Crystal record: CoCu2Al (Cmmm)

This crystal was modelled from NiCu2Al (Cmmm; itself made from Cu by substitution) by replacing Ni by Co.

The geometry is from PBE (GPAW, 650 eV cutoff) under symmetry constraints. Single-point runs followed with all-electron LDA (FLEUR). Values from the machine-learned potential SevenNet-l3i5 follow a separate relaxation.

Computing times, on virtual CPUs of a shared server
Method | k-points | One run
PBE (GPAW) | 10×10×15 | 3 min on 8 CPUs
LDA (FLEUR) | 10×10×15 | not given
SevenNet-l3i5 | n/a | under 1 s on 1 CPU
One run is the wall time to compute the 4-atom cell from scratch, at fixed geometry with those k-points, plus any analysis of its bands, orbitals and charges, which differs between methods.

The density of states is a broadened average over interpolated bands, and can be 20% or more from the value at the Fermi level itself. The Fermi velocity is from interpolated bands, which at times puts it 10 to 20% too low. Bulk CoCu2Al was computed with parallel spins. At its relaxed geometry under PBE, one antiparallel start ends about 100 meV per magnetic atom higher, and no other order was tried.

The crystal is orthorhombic (Cmmm). Its primitive cell in POSCAR format:
CoCu2Al
1.0
0 2.5383 -3.7013
0 2.5383 3.7013
2.6235 0 0
Al Co Cu
1 1 2
Direct
0 0 0.5
0.5 0.5 0.5
0 0.5 0
0.5 0 0

Property | Method and value
Formation energy (eV/atom) | PBE gives −0.053, SevenNet-l3i5 gives −0.090
Spin moment per atom (μB) | PBE gives 0.36, LDA gives 0.30
Volume per atom (Å³) | PBE gives 12.32, SevenNet-l3i5 gives 12.23
Bulk modulus (GPa) | SevenNet-l3i5 gives 162
Density of states at E_F (states/eV per atom) | PBE gives 0.60, LDA gives 0.75
Mean Fermi velocity (10⁵ m/s) | PBE gives 3.3, LDA gives 2.7

It has no band gap in PBE, and the states at the Fermi level are mainly Co d.

At 0 K, SevenNet-l3i5 finds no imaginary vibration in a supercell of 64 atoms.